Computed properties of TaNb3SbN3 (Cm)

This crystal was derived from TaNb3P4 (Cm; itself made from NbP by substitution) by replacing 75% of the P by N in an ordered pattern, then replacing P by Sb.

Method
The geometry is from r2SCAN (our DFT code, 500 eV cutoff) under symmetry constraints. Values from PBEsol (our DFT code) and the machine-learned potential PET-OMAD-S follow a separate relaxation.

Computing times, on virtual CPUs of a shared AMD EPYC server
Method | k-points | One run
r2SCAN (our DFT code) | 12×12×6 | 3.5 min on 1 CPU
PBEsol (our DFT code) | 12×12×6 | 2.1 min on 1 CPU
OFR2 (VASP) | 12×12×6 | not given
HSE06 (our DFT code) | 10×10×5 | 68 s on 8 CPUs
PET-OMAD-S | n/a | under 1 s on 1 CPU
One run is the wall time to compute the 8-atom cell from scratch, at fixed geometry with those k-points, plus any analysis of its bands, orbitals and charges, which differs between methods.

An atom moved by 0.9 Å as the cell relaxed, so its bonds may not be those that it was built with. The cell's proportions changed by 44% as it relaxed. The density of states is a broadened average over interpolated bands, and can be 20% or more from the value at the Fermi level itself.

Structure
The crystal is monoclinic (Cm). Its primitive cell in extended XYZ format, in Å:
8
Lattice="0 -2.9404 0 -5.2548 1.4702 0.6457 2.3396 0 -7.7855" pbc="T T T"
N -2.482 -1.47 -6.015
N -3.032 -1.47 -3.378
N -0.297 -1.47 -4.365
Sb -2.079 -1.47 -0.471
Nb 1.622 -1.47 -5.606
Nb -1.031 0 -5.931
Nb -4.035 0 -2.051
Ta -1.324 0 -3.13

Properties
Property | r2SCAN | PBEsol | PET-OMAD-S
Formation energy (eV/atom) | −0.668 | −0.678 | −0.701
Volume per atom (Å³) | 14.48 | 14.10 | 14.07
Bulk modulus (GPa) | n/a | 158 | 139
Density of states at E_F (states/eV per atom) | 0.26 | 0.27 | n/a
Shear modulus (GPa) | n/a | 90 | 85
Debye temperature from elasticity (K) | n/a | 428 | 416
Highest phonon at Γ (cm⁻¹) | 595 | 614 | 627

It has no band gap in r2SCAN. It has none in HSE06 either.

Stability
At 0 K, r2SCAN finds no imaginary vibration at the zone centre.